Relaxed structures: Ca2Zn3O5

In Ca2Zn3O5 at 4 GPa, every Ca atom was replaced by Mg, Sr or Cd. Each began in the structure of Ca2Zn3O5, and the atoms and the lattice relaxed at 4 GPa within its symmetry.

Mg2Zn3O5 (Immm), at 4 GPa, relaxed in PBE (VASP):
{"group": "Immm", "cell": {"a": 2.904, "b": 4.433, "c": 16.783}, "sites": [["Mg", "4i", 0, 0, 0.4023], ["O", "2d", 0, 0.5, 0], ["O", "4i", 0, 0, 0.107], ["O", "4j", 0, 0.5, 0.1979], ["Zn", "2a", 0, 0, 0], ["Zn", "4i", 0, 0, 0.2178]]}

Sr2Zn3O5 (Immm), at 4 GPa, relaxed in PBE (VASP):
{"group": "Immm", "cell": {"a": 3.346, "b": 4.219, "c": 18.425}, "sites": [["O", "2d", 0, 0.5, 0], ["O", "4i", 0, 0, 0.106], ["O", "4j", 0, 0.5, 0.2207], ["Sr", "4i", 0, 0, 0.3937], ["Zn", "2a", 0, 0, 0], ["Zn", "4i", 0, 0, 0.2144]]}

Cd2Zn3O5 (Immm), at 4 GPa, relaxed in PBE (VASP):
{"group": "Immm", "cell": {"a": 3.104, "b": 4.193, "c": 18.183}, "sites": [["Cd", "4i", 0, 0, 0.3971], ["O", "2d", 0, 0.5, 0], ["O", "4i", 0, 0, 0.1052], ["O", "4j", 0, 0.5, 0.2124], ["Zn", "2a", 0, 0, 0], ["Zn", "4i", 0, 0, 0.2127]]}
